Relaxed structures: OsO2

In OsO2, one O atom in 16 was replaced by H, N or P. All runs used one cell of 24 atoms, in which the atoms and the lattice relaxed.

H substituting for O in OsO2 (P42/mnm), 1 in 16, relaxed in PBEsol (VASP):
{"group": "Fmm2", "cell": {"a": 6.316, "b": 12.703, "c": 12.636}, "sites": [["H", "4a", 0, 0, 0.1546], ["O", "4a", 0, 0, 0.3505], ["O", "4a", 0, 0, 0.6571], ["O", "4a", 0, 0, 0.8447], ["O", "8c", 0, 0.2494, 0.9027], ["O", "8c", 0, 0.2499, 0.0946], ["O", "16e", 0.2483, 0.1541, 0.2485], ["O", "16e", 0.2498, 0.0964, 0.0012], ["Os", "4a", 0, 0, 0.0007], ["Os", "4a", 0, 0, 0.5044], ["Os", "8b", 0.25, 0.25, 0.4985], ["Os", "8c", 0, 0.2493, 0.7485], ["Os", "8d", 0.2379, 0, 0.2503]]}

N substituting for O in OsO2 (P42/mnm), 1 in 16, relaxed in PBEsol (VASP):
{"group": "Fmm2", "cell": {"a": 6.264, "b": 12.773, "c": 12.807}, "sites": [["N", "4a", 0, 0, 0.1426], ["O", "4a", 0, 0, 0.3561], ["O", "4a", 0, 0, 0.6573], ["O", "4a", 0, 0, 0.8392], ["O", "8c", 0, 0.2489, 0.9036], ["O", "8c", 0, 0.2496, 0.5968], ["O", "16e", 0.2457, 0.1545, 0.2503], ["O", "16e", 0.2485, 0.0974, 0.4998], ["Os", "4a", 0, 0, 0.5063], ["Os", "4a", 0, 0, 0.9983], ["Os", "8b", 0.25, 0.25, 0.4999], ["Os", "8c", 0, 0.2481, 0.7504], ["Os", "8d", 0.23, 0, 0.2491]]}

P substituting for O in OsO2 (P42/mnm), 1 in 16, relaxed in PBEsol (VASP):
{"group": "Fmm2", "cell": {"a": 6.306, "b": 12.754, "c": 13.242}, "sites": [["O", "4a", 0, 0, 0.1688], ["O", "4a", 0, 0, 0.3445], ["O", "4a", 0, 0, 0.6401], ["O", "8c", 0, 0.2465, 0.0947], ["O", "8c", 0, 0.2487, 0.9005], ["O", "16e", 0.2447, 0.098, 0.5058], ["O", "16e", 0.2467, 0.156, 0.7445], ["Os", "4a", 0, 0, 0.0207], ["Os", "4a", 0, 0, 0.4933], ["Os", "8b", 0.25, 0.25, 0.4986], ["Os", "8c", 0, 0.248, 0.2461], ["Os", "8d", 0.2305, 0, 0.7439], ["P", "4a", 0, 0, 0.8637]]}
